Relaxed structures: CrCo3

In CrCo3, every Co atom was replaced by Fe, Ni or Pt. Each began in the structure of CrCo3, and the atoms and the lattice relaxed within its symmetry.

CrCo3 (P63/mmc), relaxed in PBEsol (VASP):
{"group": "P6_3/mmc", "cell": {"a": 4.885, "c": 3.894}, "sites": [["Co", "6h", 0.1658, 0.3316, 0.75], ["Cr", "2c", "1/3", "2/3", 0.25]]}

CrCo3 (P63/mmc), relaxed in r2SCAN (VASP):
{"group": "P6_3/mmc", "cell": {"a": 4.896, "c": 3.906}, "sites": [["Co", "6h", 0.1658, 0.3316, 0.75], ["Cr", "2c", "1/3", "2/3", 0.25]]}

CrFe3 (P63/mmc), spin-polarized, relaxed in r2SCAN (VASP) (doubtful):
{"group": "P6_3/mmc", "cell": {"a": 5.059, "c": 4.431}, "sites": [["Cr", "2c", "1/3", "2/3", 0.25], ["Fe", "6h", 0.1648, 0.3295, 0.75]]}

CrPt3 (P63/mmc), held on the lattice of CrCo3, relaxed in PBEsol (VASP):
{"group": "P6_3/mmc", "cell": {"a": 4.885, "c": 3.894}, "sites": [["Cr", "2c", "1/3", "2/3", 0.25], ["Pt", "6h", 0.1704, 0.3408, 0.75]]}

CrPt3 (P63/mmc), held on the lattice of CrCo3, relaxed in r2SCAN (VASP):
{"group": "P6_3/mmc", "cell": {"a": 4.896, "c": 3.906}, "sites": [["Cr", "2c", "1/3", "2/3", 0.25], ["Pt", "6h", 0.1705, 0.3411, 0.75]]}
